Relaxed structures: RuPdGeSi

In RuPdGeSi, one Si atom in 8 was replaced by Zn or Pb. All runs used one cell of 32 atoms, in which the atoms and the lattice relaxed.

RuPdGeSi (Pmn21), relaxed in r2SCAN (VASP):
{"group": "Pmn2_1", "cell": {"a": 3.167, "b": 5.683, "c": 6.499}, "sites": [["Ge", "2a", 0, 0.5668, 0.943], ["Pd", "2a", 0, 0.7541, 0.2987], ["Ru", "2a", 0, 0.2404, 0.2005], ["Si", "2a", 0, 0.0555, 0.5578]]}

RuPdGeSi (Pmn21), relaxed in PBEsol (VASP):
{"group": "Pmn2_1", "cell": {"a": 3.138, "b": 5.666, "c": 6.474}, "sites": [["Ge", "2a", 0, 0.566, 0.9434], ["Pd", "2a", 0, 0.7531, 0.2998], ["Ru", "2a", 0, 0.24, 0.1996], ["Si", "2a", 0, 0.0558, 0.5573]]}

Zn substituting for Si in RuPdGeSi (Pmn21), 1 in 8, relaxed in r2SCAN (VASP):
32
Lattice="-6.3228 5.7185 -0.0136 6.3228 5.7185 -0.0136 0 -5.7029 -6.4869" pbc="T T T"
Ge -3.172 2.492 -6.16
Ge 3.172 2.492 -6.16
Ge 0 -3.194 -6.102
Ge 0 2.466 -6.08
Pd -1.637 -1.429 -5.231
Pd 1.637 -1.429 -5.231
Pd -1.61 4.323 -5.19
Pd 1.61 4.323 -5.19
Ru -4.752 1.372 -4.563
Ru -1.67 1.407 -4.598
Ru 1.67 1.407 -4.598
Ru 4.752 1.372 -4.563
Si -3.12 -0.299 -3.623
Zn 0 -0.318 -3.616
Si 3.12 -0.299 -3.623
Si 0 5.413 -3.643
Ge -1.579 3.246 -2.895
Ge 1.579 3.246 -2.895
Ge -4.778 3.258 -2.888
Ge 4.778 3.258 -2.888
Pd -3.148 1.422 -1.958
Pd 3.148 1.422 -1.958
Pd 0 1.454 -1.891
Pd 0 7.125 -1.943
Ru -3.171 4.356 -1.328
Ru 0 4.368 -1.318
Ru 3.171 4.356 -1.328
Ru 0 10.026 -1.222
Si -4.759 6.022 -0.391
Si -1.59 6.033 -0.381
Si 1.59 6.033 -0.381
Si 4.759 6.022 -0.391

Zn substituting for Si in RuPdGeSi (Pmn21), 1 in 8, relaxed in PBEsol (VASP):
32
Lattice="-6.259 5.7055 -0.0143 6.259 5.7055 -0.0143 0 -5.6891 -6.4598" pbc="T T T"
Ge 0 -3.186 -6.082
Ge -3.138 2.491 -6.139
Ge 0 2.469 -6.056
Ge 3.138 2.491 -6.139
Pd -1.616 -1.428 -5.216
Pd 1.616 -1.428 -5.216
Pd -1.597 4.311 -5.179
Pd 1.597 4.311 -5.179
Ru -1.649 1.401 -4.571
Ru 1.649 1.401 -4.571
Ru -4.702 1.367 -4.538
Ru 4.702 1.367 -4.538
Si -3.091 -0.302 -3.603
Zn 0 -0.325 -3.593
Si 3.091 -0.302 -3.603
Si 0 5.398 -3.626
Ge -4.73 3.247 -2.881
Ge -1.563 3.235 -2.888
Ge 1.563 3.235 -2.888
Ge 4.73 3.247 -2.881
Pd -3.119 1.424 -1.957
Pd 3.119 1.424 -1.957
Pd 0 1.456 -1.898
Pd 0 7.112 -1.943
Ru -3.138 4.349 -1.316
Ru 3.138 4.349 -1.316
Ru 0 4.36 -1.307
Ru 0 10.006 -1.214
Si -4.71 6.014 -0.386
Si -1.573 6.022 -0.376
Si 1.573 6.022 -0.376
Si 4.71 6.014 -0.386

Pb substituting for Si in RuPdGeSi (Pmn21), 1 in 8, relaxed in r2SCAN (VASP):
32
Lattice="-6.4332 5.712 -0.0134 6.4332 5.712 -0.0134 0 -5.6968 -6.5418" pbc="T T T"
Ge -3.237 2.468 -6.248
Ge 3.237 2.468 -6.248
Ge 0 -3.118 -6.083
Ge 0 2.462 -6.127
Pd -1.814 -1.415 -5.32
Pd 1.814 -1.415 -5.32
Pd -1.617 4.325 -5.23
Pd 1.617 4.325 -5.23
Ru -1.755 1.446 -4.659
Ru 1.755 1.446 -4.659
Ru -4.837 1.39 -4.594
Ru 4.837 1.39 -4.594
Pb 0 -0.325 -3.681
Si -3.178 5.409 -3.673
Si 0 5.423 -3.684
Si 3.178 5.409 -3.673
Ge -4.789 3.171 -2.867
Ge 4.789 3.171 -2.867
Ge -1.597 3.261 -2.918
Ge 1.597 3.261 -2.918
Pd -3.161 1.396 -1.975
Pd 3.161 1.396 -1.975
Pd 0 7.107 -1.954
Pd 0 1.504 -1.791
Ru -3.227 4.339 -1.358
Ru 3.227 4.339 -1.358
Ru 0 4.356 -1.319
Ru 0 9.997 -1.221
Si -4.844 6.004 -0.369
Si -1.629 6.031 -0.421
Si 1.629 6.031 -0.421
Si 4.844 6.004 -0.369

Pb substituting for Si in RuPdGeSi (Pmn21), 1 in 8, relaxed in PBEsol (VASP):
32
Lattice="-6.3722 5.6967 -0.0134 6.3722 5.6967 -0.0134 0 -5.6815 -6.5128" pbc="T T T"
Ge -3.202 2.465 -6.227
Ge 3.202 2.465 -6.227
Ge 0 -3.107 -6.058
Ge 0 2.457 -6.1
Pd -1.799 -1.415 -5.3
Pd 1.799 -1.415 -5.3
Pd -1.604 4.306 -5.216
Pd 1.604 4.306 -5.216
Ru -4.79 1.383 -4.57
Ru -1.736 1.44 -4.627
Ru 1.736 1.44 -4.627
Ru 4.79 1.383 -4.57
Pb 0 -0.331 -3.663
Si -3.146 5.391 -3.65
Si 0 5.404 -3.665
Si 3.146 5.391 -3.65
Ge -4.743 3.16 -2.858
Ge -1.58 3.249 -2.906
Ge 1.58 3.249 -2.906
Ge 4.743 3.16 -2.858
Pd -3.126 1.398 -1.973
Pd 3.126 1.398 -1.973
Pd 0 7.093 -1.955
Pd 0 1.509 -1.803
Ru -3.197 4.332 -1.345
Ru 0 4.349 -1.302
Ru 3.197 4.332 -1.345
Ru 0 9.971 -1.212
Si -4.802 5.992 -0.364
Si -1.613 6.018 -0.416
Si 1.613 6.018 -0.416
Si 4.802 5.992 -0.364
